Trigonal LiAu2BiCl6 from first principles

This crystal was derived from LiAg2BiCl6 (R3) by replacing Ag by Au.

Method
Our DFT code relaxed the cell in r2SCAN, with our DFT code's soft PAW datasets, plane waves to 500 eV, Gaussian smearing of 0.02 eV. That geometry also served for the hybrid HSE06 (our DFT code). A copy was also relaxed with PBEsol (our DFT code).

Computing times, on virtual CPUs of a shared AMD EPYC server
Method | k-points | One run
r2SCAN (our DFT code) | 5×5×5 | 47 s on 1 CPU
PBEsol (our DFT code) | 5×5×5 | 31 s on 1 CPU
r2SCAN+D4 (our DFT code) | 5×5×5 | 34 s on 1 CPU
CAM-B3LYP (VASP) | 3×3×3 | not given
HSE06 (our DFT code) | 3×3×3 | 53 s on 1 CPU
One run is the wall time to compute the 10-atom cell from scratch, at fixed geometry with those k-points, plus any analysis of its bands, orbitals and charges, which differs between methods.

A machine-learned potential finds that this structure, once disturbed, distorts and gains at least 79 meV per atom. Spin-orbit coupling is left out of the properties listed below, though the crystal holds Bi.

Structure
The crystal is trigonal (R-3). Its primitive cell in extended XYZ format, in Å:
10
Lattice="3.4081 1.9677 6.0879 -3.4081 1.9677 6.0879 0 -3.9354 6.0879" pbc="T T T"
Li 0 0 0.015
Cl 0.94 -2.038 7.586
Cl -2.235 0.205 7.586
Cl 1.295 1.833 7.586
Cl -1.295 -1.833 10.707
Cl -0.94 2.038 10.707
Cl 2.235 -0.205 10.707
Au 0 0 13.692
Au 0 0 4.601
Bi 0 0 9.147

Stability
At 0 K, r2SCAN finds it unstable, with imaginary vibration at the zone centre (down to 26i cm⁻¹).

Properties
Property | r2SCAN | HSE06 | PBEsol
Band gap (eV) | 2.59 | 3.41 | 2.17
Formation energy (eV/atom) | −0.877 | n/a | −0.742
Volume per atom (Å³) | 24.50 | n/a | 23.81
Harmonic-mean electron mass (m_e) | 0.600 | n/a | 0.547

In r2SCAN the gap is indirect; the valence edge is mainly Au d and Cl p; the conduction edge is mainly Bi p and Au s. CAM-B3LYP typically makes a semiconductor's gap 2.5 eV too wide. The hybrid CAM-B3LYP in the program VASP disagrees on the band gap, giving 6.27 eV. HLE16 in the program VASP disagrees on the harmonic-mean electron mass, giving 1.012 m_e.